Monoclinic CsLiCdO2 from first principles

The starting structure is a calculated one from the Alexandria database (agm002343049).

How was it computed?
Structure relaxed by r2SCAN in a DFT program. Also run on that structure: the hybrid HSE06 and the hybrid HISS+SOC. Relaxed separately: PBEsol.

Computing times, on virtual CPUs of a shared AMD EPYC server
Method | k-points | One run
r2SCAN | 7×7×3 | 72 s on 1 CPU
PBEsol | 7×7×3 | 40 s on 1 CPU
r2SCAN+D3(BJ)-ATM | 7×7×3 | 37 s on 1 CPU
HISS+SOC | 4×4×2 | 4.2 min on 2 CPUs
HSE06 | 4×4×2 | 45 s on 1 CPU
One run is the wall time to compute the 10-atom cell from scratch, at fixed geometry with those k-points, plus any analysis of its bands, orbitals and charges, which differs between methods. Semilocal runs correct the energies, forces and stresses of HSE06 for a coarse k-mesh, and a single run's time leaves them out.

HISS is a doubly range-separated hybrid on PBE, with exact exchange only at middle range. The HSE06 k-mesh is coarse, which can put its gap about 0.05 eV off.

Where are the atoms?
{"space_group": "C2/m (No. 12)", "abc_angstrom": [11.531, 3.682, 8.384], "angles": [90, 101.54, 90], "sites": [["Li", "4i", 0.3112, 0, 0.4557], ["O", "4i", 0.3674, 0, 0.2254], ["O", "4i", 0.1393, 0, 0.4487], ["Cd", "4i", 0.0475, 0, 0.6741], ["Cs", "4i", 0.659, 0, 0.1457]]}

What does the calculation predict?
Property | Method and value
Band gap (eV) | r2SCAN gives 2.03, HSE06 gives 2.89, PBEsol gives 1.58, HISS+SOC gives 3.58
Formation energy (eV/atom) | r2SCAN gives −1.470, PBEsol gives −1.361
Volume per atom (Å³) | r2SCAN gives 17.44, PBEsol gives 17.04
Mean static permittivity | r2SCAN gives 10.6, PBEsol gives 11.4
Bulk modulus (GPa) | PBEsol gives 48
Harmonic-mean electron mass (m_e) | r2SCAN gives 0.354, HSE06 gives 0.351, PBEsol gives 0.328

In r2SCAN the gap is indirect; the valence edge is mainly O p.

What is known of its stability?
At 0 K, r2SCAN finds no imaginary vibration at the zone centre, though the machine-learned potential MACE-MPA-0 finds almost no stiffness against one strain.